Sn4Ge7Pb (P3m1)

Sn4Ge7Pb was derived from Sn4Ge7Si (P3m1; itself made from Ge by substitution) by replacing Si by Pb.

We optimised the atoms and lattice with plane-wave PBEsol, keeping the symmetry. For comparison we relaxed it with the machine-learned potential PET-OMat-S and r2SCAN.

Computing times, on virtual CPUs of a shared AMD EPYC server
Method | k-points | One run
PBEsol | 8×8×2 | 75 s on 1 CPU
r2SCAN | 8×8×2 | 58 s on 1 CPU
HSE06 | 8×8×2 | 87 s on 8 CPUs
PET-OMat-S | n/a | under 1 s on 1 CPU
One run is the wall time to compute the 12-atom cell from scratch, at fixed geometry with those k-points, plus any analysis of its bands, orbitals and charges, which differs between methods.

The density of states is a broadened average over interpolated bands, and can be 20% or more from the value at the Fermi level itself.

The crystal is trigonal (P3m1). Its primitive cell in fractional coordinates:
a, b, c = 4.272, 4.272, 21.306 Å; α, β, γ = 90°, 90°, 120°
Pb 0.3333 0.6667 0.6335
Ge 0.6667 0.3333 0.1533
Ge 0.3333 0.6667 0.3214
Ge 0.6667 0.3333 0.3547
Ge 0.3333 0.6667 0.5046
Ge 0.6667 0.3333 0.4716
Ge 0.6667 0.3333 0.6826
Ge 0.3333 0.6667 0.9857
Sn 0.6667 0.3333 0.0288
Sn 0.3333 0.6667 0.196
Sn 0.3333 0.6667 0.8625
Sn 0.6667 0.3333 0.8053

At 0 K, PBEsol finds no imaginary vibration at the zone centre, though PET-OMat-S finds a vibration that is very soft or unstable. In PBEsol it is unstable against its elements.

Property | PBEsol | PET-OMat-S | r2SCAN
Formation energy (eV/atom) | 0.130 | 0.110 | 0.133
Volume per atom (Å³) | 28.06 | 29.66 | 28.32
Bulk modulus (GPa) | 51 | 43 | 53
Density of states within 0.4 eV of E_F (states/eV per atom) | 0.18 | n/a | 0.14
Shear modulus (GPa) | 26 | 25 | 33
Debye temperature from elasticity (K) | 231 | 226 | 258
Highest phonon at Γ (cm⁻¹) | 250 | 239 | 257

It has no band gap in PBEsol.